Relaxed structures: LiHg

One point defect at a time was put into LiHg: Hg vacancy; Li-on-Hg antisite; H interstitial. The perfect cell has 32 atoms. Its lattice was held, and the atoms relaxed.

LiHg (Pm-3m), relaxed in AM05 (SIESTA):
{"group": "Pm-3m", "cell": {"a": 3.194}, "sites": [["Hg", "1a", 0, 0, 0], ["Li", "1b", 0.5, 0.5, 0.5]]}

A neutral Hg vacancy in LiHg (Pm-3m), 32-atom cell, relaxed in PBEsol (VASP):
{"group": "Fm-3m", "cell": {"a": 13.035}, "sites": [["Hg", "4b", 0, 0, 0.5], ["Hg", "8c", 0.25, 0.25, 0.25], ["Hg", "24d", 0, 0.25, 0.25], ["Hg", "24e", 0, 0, 0.2561], ["Li", "32f", 0.1217, 0.1217, 0.1217], ["Li", "32f", 0.1271, 0.1271, 0.3729]]}

A neutral Hg vacancy in LiHg (Pm-3m), 32-atom cell, relaxed in AM05 (SIESTA):
{"group": "Fm-3m", "cell": {"a": 12.777}, "sites": [["Hg", "4b", 0, 0, 0.5], ["Hg", "8c", 0.25, 0.25, 0.25], ["Hg", "24d", 0, 0.25, 0.25], ["Hg", "24e", 0, 0, 0.2578], ["Li", "32f", 0.1205, 0.1205, 0.1205], ["Li", "32f", 0.1268, 0.1268, 0.3732]]}

A neutral Li-on-Hg antisite in LiHg (Pm-3m), 32-atom cell, relaxed in PBEsol (VASP):
{"group": "Fm-3m", "cell": {"a": 13.035}, "sites": [["Hg", "4b", 0, 0, 0.5], ["Hg", "8c", 0.25, 0.25, 0.25], ["Hg", "24d", 0, 0.25, 0.25], ["Hg", "24e", 0, 0, 0.2452], ["Li", "4a", 0, 0, 0], ["Li", "32f", 0.1243, 0.1243, 0.3757], ["Li", "32f", 0.128, 0.128, 0.128]]}

A neutral Li-on-Hg antisite in LiHg (Pm-3m), 32-atom cell, relaxed in AM05 (SIESTA):
{"group": "Fm-3m", "cell": {"a": 12.777}, "sites": [["Hg", "4b", 0, 0, 0.5], ["Hg", "8c", 0.25, 0.25, 0.25], ["Hg", "24d", 0, 0.25, 0.25], ["Hg", "24e", 0, 0, 0.2482], ["Li", "4a", 0, 0, 0], ["Li", "32f", 0.1245, 0.1245, 0.3755], ["Li", "32f", 0.1268, 0.1268, 0.1268]]}

A neutral H interstitial in LiHg (Pm-3m), 32-atom cell, relaxed in PBEsol (VASP):
{"group": "Fmm2", "cell": {"a": 13.035, "b": 13.035, "c": 13.035}, "sites": [["H", "4a", 0, 0, 0.1231], ["Hg", "8d", 0.1227, 0, 0.6231], ["Hg", "8d", 0.1253, 0, 0.3722], ["Hg", "8d", 0.1253, 0, 0.874], ["Hg", "8d", 0.148, 0, 0.1231], ["Hg", "16e", 0.121, 0.25, 0.8731], ["Hg", "16e", 0.1253, 0.2491, 0.1231], ["Li", "8c", 0, 0.1189, 0.0041], ["Li", "8c", 0, 0.119, 0.2421], ["Li", "8c", 0, 0.1242, 0.4988], ["Li", "8c", 0, 0.1243, 0.7473], ["Li", "16e", 0.2478, 0.1281, 0.4949], ["Li", "16e", 0.2479, 0.1282, 0.7513]]}
